Crystal record: RuFe3Pb4 (R3)

RuFe3Pb4 was modelled from RuFe3Si4 (R3; itself made from FeSi by substitution) by replacing Si by Sn, then replacing Sn by Pb.

PBEsol: plane-wave DFT (GPAW), gave the structure
PET-OMat-S: machine-learned potential, relaxed for itself
TPSS: meta-GGA DFT (VASP), at the PBEsol geometry
PBE: plane-wave DFT (VASP), relaxed for itself

Computing times, on virtual CPUs of a shared server
Method | k-points | One run
PBEsol (GPAW) | 7×7×7 | 2.7 min on 8 CPUs
PBE (VASP) | 7×7×7 | not given
TPSS (VASP) | 7×7×7 | not given
PET-OMat-S | n/a | under 1 s on 1 CPU
One run is the wall time to compute the 8-atom cell from scratch, at fixed geometry with those k-points, plus any analysis of its bands, orbitals and charges, which differs between methods.

A machine-learned potential finds that this structure, once disturbed, distorts and gains at least 93 meV per atom. The density of states is a broadened average over interpolated bands, and can be 20% or more from the value at the Fermi level itself. The spins were started parallel, and another order may lie lower.

data_RuFe3Pb4
_symmetry_space_group_name_H-M 'R3'
_symmetry_Int_Tables_number 146
_cell_length_a 7.37
_cell_length_b 7.37
_cell_length_c 9.592
_cell_angle_alpha 90
_cell_angle_beta 90
_cell_angle_gamma 120
loop_
_atom_site_label
_atom_site_fract_x
_atom_site_fract_y
_atom_site_fract_z
Pb1 0.116 0.3917 0.0475
Pb2 0 0 0.8578
Fe1 0.1873 0.2019 0.6171
Ru1 0 0 0.1485

Property | PBEsol | PET-OMat-S | TPSS | PBE
Formation energy (eV/atom) | 0.511 | 0.559 | n/a | 0.525
Spin moment per atom (μB) | 0.90 | n/a | 0.92 | 0.93
Volume per atom (Å³) | 18.80 | 20.19 | n/a | 20.02
Density of states at E_F (states/eV per atom) | 0.64 | n/a | 0.55 | 0.60

It has no band gap in PBEsol, and the states at the Fermi level are mainly Fe d and Ru d.

At 0 K, PET-OMat-S finds almost no stiffness against one strain. In PBEsol it is unstable against its elements.